Relaxed structures: LiO

A uniaxial stress strained LiO along [11-20]. Positive strain is tensile. The atoms and the rest of the lattice relaxed, so that the only stress is the imposed one.

LiO (P63/mmc), -0.5% uniaxial strain along [11-20], relaxed in PBEsol (VASP):
{"group": "Cmcm", "cell": {"a": 3.11, "b": 5.422, "c": 7.561}, "sites": [["Li", "4a", 0, 0, 0], ["Li", "4c", 0, 0.3333, 0.25], ["O", "8f", 0, 0.334, 0.6487]]}

LiO (P63/mmc), +0.5% uniaxial strain along [11-20], relaxed in PBEsol (VASP):
{"group": "Cmcm", "cell": {"a": 3.141, "b": 5.404, "c": 7.557}, "sites": [["Li", "4a", 0, 0, 0], ["Li", "4c", 0, 0.3333, 0.75], ["O", "8f", 0, 0.3327, 0.1487]]}

LiO (P63/mmc), +1% uniaxial strain along [11-20], relaxed in PBEsol (VASP):
{"group": "Cmcm", "cell": {"a": 3.157, "b": 5.395, "c": 7.555}, "sites": [["Li", "4a", 0, 0, 0], ["Li", "4c", 0, 0.3334, 0.75], ["O", "8f", 0, 0.332, 0.1487]]}

LiO (P63/mmc), +1% uniaxial strain along [11-20], other dimensions held, relaxed in PBEsol (VASP):
{"group": "Cmcm", "cell": {"a": 3.157, "b": 5.413, "c": 7.558}, "sites": [["Li", "4a", 0, 0, 0], ["Li", "4c", 0, 0.3335, 0.75], ["O", "8f", 0, 0.3322, 0.1487]]}
